Relaxed structures: GeSb2S4

One point defect at a time was put into GeSb2S4: Ge vacancy; Sb-on-Ge antisite; H interstitial. The perfect cell has 28 atoms. Its lattice was held, and the atoms relaxed.

A neutral Ge vacancy in GeSb2S4 (R3m), 28-atom cell, relaxed in rev-vdW-DF2 (VASP):
27
Lattice="7.7286 0 0 -3.8643 -6.6932 0 -3.8643 2.2311 -12.5597" pbc="T T T"
S -3.885 0.009 -10.881
S -5.772 -3.364 -10.808
S -1.95 -3.367 -10.841
S 0.006 0.022 -10.841
Sb -3.87 -2.242 -8.979
Sb -1.928 1.122 -8.979
Sb 1.914 1.123 -9.038
Sb -0.008 -2.23 -8.946
S -3.865 -4.464 -7.54
S 0.006 -4.444 -7.539
S -1.917 -1.127 -7.49
S 1.917 -1.134 -7.539
S 2.021 -3.401 -4.855
S 3.77 0.052 -4.873
Ge -2.002 -5.54 -4.656
S -1.853 -3.396 -4.637
S 0.08 -0.048 -4.637
Ge 2.017 -5.384 -3.67
Ge 3.737 -2.406 -3.67
S -0.001 -4.439 -1.562
S 3.82 -4.439 -1.638
S 1.909 -1.13 -1.562
S 5.829 -1.137 -1.552
Sb -1.922 -3.326 -0.103
Sb 1.907 -3.335 -0.108
Sb -0.015 -0.023 -0.103
Sb 3.852 0.004 -0.021

A neutral Sb-on-Ge antisite in GeSb2S4 (R3m), 28-atom cell, relaxed in rev-vdW-DF2 (VASP):
{"group": "R3m", "cell": {"a": 7.729, "c": 37.679}, "sites": [["Ge", "9b", 0.1689, 0.3378, 0.2642], ["S", "3a", 0, 0, 0.2088], ["S", "3a", 0, 0, 0.3668], ["S", "3a", 0, 0, 0.6294], ["S", "3a", 0, 0, 0.7883], ["S", "9b", 0.0006, 0.5003, 0.7887], ["S", "9b", 0.001, 0.5005, 0.3668], ["S", "9b", 0.0025, 0.5013, 0.2094], ["S", "9b", 0.1698, 0.3396, 0.9646], ["Sb", "3a", 0, 0, 0.0714], ["Sb", "3a", 0, 0, 0.5013], ["Sb", "3a", 0, 0, 0.9322], ["Sb", "9b", 0.1669, 0.3339, 0.4049], ["Sb", "9b", 0.1672, 0.3343, 0.8353]]}

A neutral H interstitial in GeSb2S4 (R3m), 28-atom cell, relaxed in rev-vdW-DF2 (VASP):
29
Lattice="7.7286 0 0 -3.8643 -6.6932 0 -3.8643 2.2311 -12.5597" pbc="T T T"
S -0.065 -0.037 -10.968
S -5.852 -3.378 -10.919
S -1.983 -3.384 -10.924
S -3.922 -0.026 -10.924
Sb -3.957 -2.285 -9.082
Sb -0.062 -2.277 -9.063
Sb -2.003 1.085 -9.063
Sb 1.871 1.08 -9.03
S -3.926 -4.497 -7.607
S -0.052 -4.492 -7.612
S -2.003 -1.156 -7.641
S 1.871 -1.152 -7.607
H -0.655 -0.378 -6.077
S -1.893 -3.36 -4.922
S 1.886 -3.373 -4.926
S -0.089 -0.051 -4.862
S 3.872 0.041 -4.922
Ge -1.747 -5.471 -3.7
Ge 1.821 -5.534 -3.69
Ge -0.017 -2.349 -3.69
Ge 3.829 -2.252 -3.727
S -0.098 -4.519 -1.751
S 3.805 -4.475 -1.652
S 1.892 -1.16 -1.652
S 5.745 -1.145 -1.653
Sb -1.993 -3.374 -0.158
Sb 3.81 -0.039 -0.158
Sb 1.903 -3.363 -0.12
Sb -0.058 -0.033 -0.139
